Ti2InAl (P4/mmm)

The starting structure is a calculated one from the Open Quantum Materials Database.

r2SCAN: meta-GGA DFT (our DFT code), gave the structure
PBEsol: plane-wave DFT (our DFT code), relaxed for itself

Computing times, on virtual CPUs of a shared AMD EPYC server
Method | k-points | One run
r2SCAN (our DFT code) | 13×13×5 | 30 s on 1 CPU
PBEsol (our DFT code) | 13×13×5 | 18 s on 1 CPU
LAK (VASP) | 13×13×5 | not given
MS1 (VASP) | 13×13×5 | not given
HSE06 (our DFT code) | 11×11×4 | 43 s on 2 CPUs
HSEsol (our DFT code) | 11×11×4 | 39 s on 2 CPUs
RPA@r2SCAN (VASP) | n/a | not given
PBEsol+DMFT (w2dynamics) | 18×18×6 | not given
One run is the wall time to compute the 4-atom cell from scratch, at fixed geometry with those k-points, plus any analysis of its bands, orbitals and charges, which differs between methods. The RPA's time for a cell covers about twenty starts of its program, on the primitive cell and several k-meshes, which count as one run. DMFT's k-points and times are for primitive cells, which can have fewer atoms, and one run covers its bands and all the iterations of its loop.

The plasma energy is the unscreened one, from the bands' slopes on the Fermi surface, which was sampled on a fine grid of its own, and not on the k-mesh. It is not the plasmon's energy, which is shifted by transitions between bands. Among metals that have been measured, Drude fits to optical data mostly come within 10% of such values for simple and noble metals. They are up to about 40% lower for transition metals and their compounds, and lower still for strongly correlated ones. The mean over directions is a root mean square, and can be far from the value in any one direction: here the values in the basal plane and along c differ by a factor of up to 2.2. The resistivity is only the part that phonons cause in a perfect, ordered crystal, by the Boltzmann equation with harmonic phonons and no thermal expansion. In tests, half of 74 compounds measured 1.1 to 2 times r2SCAN's value, or 1.2 to 2.1 times PBEsol's, in part from their defects. A quarter measured more, carbides often several times as much, and a few about a third less than was computed. The mean over directions is the inverse of the mean conductivity, and is near a polycrystal's value.

The crystal is tetragonal (P4/mmm). Its primitive cell in JSON:
{"lattice_angstrom": [[2.8953, 0.0, 0.0], [0.0, 2.8953, 0.0], [0.0, 0.0, 8.3433]], "species": ["Al", "Ti", "Ti", "In"], "fractional": [[0.5, 0.5, 0.5], [0.0, 0.0, 0.2702], [0.0, 0.0, 0.7298], [0.5, 0.5, 0.0]]}

Formation energy (eV/atom): r2SCAN gives −0.362, PBEsol gives −0.324
Volume per atom (Å³): r2SCAN gives 17.49, PBEsol gives 17.09
Resistivity from phonons at 300 K (mean over directions), in μΩ cm: r2SCAN gives 19.6, PBEsol gives 20.9
Drude plasma energy (mean over directions), in eV: r2SCAN gives 4.15, PBEsol gives 4.05

It has no band gap in r2SCAN, and the states at the Fermi level are mainly Ti d. It has none in HSE06 or HSEsol either. Dynamical mean-field theory (PBEsol+DMFT in w2dynamics; U = 3.7 eV and J = 0.57 eV on Ti d) describes the paramagnet at 600 K. Such results depend on U and J. The paramagnet is a Fermi liquid. It has a mass enhancement of 1.3 and no large unscreened d moment.

At 0 K, r2SCAN finds no imaginary vibration in a supercell of 200 atoms. The RPA's numerical error is about 5 meV per atom in a crystal with a clear gap and 15 in one without, or at times three times that, so it doesn't resolve smaller differences. In RPA@r2SCAN (VASP), at the r2SCAN geometry, this crystal's formation energy from the elements is −0.322 eV/atom.